Relaxed structures: CrIr3

In CrIr3, one Cr atom in 8 was replaced by Nb or Ru. All runs used one cell of 32 atoms, in which the atoms and the lattice relaxed.

Nb substituting for Cr in CrIr3 (Pm-3m), 1 in 8, spin-polarized, relaxed in r2SCAN:
{"group": "Pm-3m", "cell": {"a": 7.639}, "sites": [["Cr", "1b", 0.5, 0.5, 0.5], ["Cr", "3c", 0, 0.5, 0.5], ["Cr", "3d", 0, 0, 0.5], ["Ir", "12i", 0, 0.2527, 0.2527], ["Ir", "12j", 0.2502, 0.2502, 0.5], ["Nb", "1a", 0, 0, 0]]}

Nb substituting for Cr in CrIr3 (Pm-3m), 1 in 8, spin-polarized, relaxed in PBEsol:
{"group": "Pm-3m", "cell": {"a": 7.583}, "sites": [["Cr", "1b", 0.5, 0.5, 0.5], ["Cr", "3c", 0, 0.5, 0.5], ["Cr", "3d", 0, 0, 0.5], ["Ir", "12i", 0, 0.2531, 0.2531], ["Ir", "12j", 0.2505, 0.2505, 0.5], ["Nb", "1a", 0, 0, 0]]}

Nb substituting for Cr in CrIr3 (Pm-3m), 1 in 8, spin-polarized, relaxed in r2SCAN+rVV10:
{"group": "Pm-3m", "cell": {"a": 7.615}, "sites": [["Cr", "1b", 0.5, 0.5, 0.5], ["Cr", "3c", 0, 0.5, 0.5], ["Cr", "3d", 0, 0, 0.5], ["Ir", "12i", 0, 0.2527, 0.2527], ["Ir", "12j", 0.2503, 0.2503, 0.5], ["Nb", "1a", 0, 0, 0]]}

Nb substituting for Cr in CrIr3 (Pm-3m), 1 in 8, spin-polarized, relaxed in HSE06:
{"group": "Pm-3m", "cell": {"a": 7.631}, "sites": [["Cr", "1b", 0.5, 0.5, 0.5], ["Cr", "3c", 0, 0.5, 0.5], ["Cr", "3d", 0, 0, 0.5], ["Ir", "12i", 0, 0.252, 0.252], ["Ir", "12j", 0.2499, 0.2499, 0.5], ["Nb", "1a", 0, 0, 0]]}

Ru substituting for Cr in CrIr3 (Pm-3m), 1 in 8, spin-polarized, relaxed in r2SCAN:
{"group": "Pm-3m", "cell": {"a": 7.621}, "sites": [["Cr", "1b", 0.5, 0.5, 0.5], ["Cr", "3c", 0, 0.5, 0.5], ["Cr", "3d", 0, 0, 0.5], ["Ir", "12i", 0, 0.2499, 0.2499], ["Ir", "12j", 0.2502, 0.2502, 0.5], ["Ru", "1a", 0, 0, 0]]}

Ru substituting for Cr in CrIr3 (Pm-3m), 1 in 8, spin-polarized, relaxed in PBEsol:
{"group": "Pm-3m", "cell": {"a": 7.566}, "sites": [["Cr", "1b", 0.5, 0.5, 0.5], ["Cr", "3c", 0, 0.5, 0.5], ["Cr", "3d", 0, 0, 0.5], ["Ir", "12i", 0, 0.2507, 0.2507], ["Ir", "12j", 0.2504, 0.2504, 0.5], ["Ru", "1a", 0, 0, 0]]}

Ru substituting for Cr in CrIr3 (Pm-3m), 1 in 8, spin-polarized, relaxed in r2SCAN+rVV10:
{"group": "Pm-3m", "cell": {"a": 7.597}, "sites": [["Cr", "1b", 0.5, 0.5, 0.5], ["Cr", "3c", 0, 0.5, 0.5], ["Cr", "3d", 0, 0, 0.5], ["Ir", "12i", 0, 0.2499, 0.2499], ["Ir", "12j", 0.2502, 0.2502, 0.5], ["Ru", "1a", 0, 0, 0]]}

Ru substituting for Cr in CrIr3 (Pm-3m), 1 in 8, spin-polarized, relaxed in HSE06:
{"group": "Pm-3m", "cell": {"a": 7.611}, "sites": [["Cr", "1b", 0.5, 0.5, 0.5], ["Cr", "3c", 0, 0.5, 0.5], ["Cr", "3d", 0, 0, 0.5], ["Ir", "12i", 0, 0.2491, 0.2491], ["Ir", "12j", 0.2501, 0.2501, 0.5], ["Ru", "1a", 0, 0, 0]]}
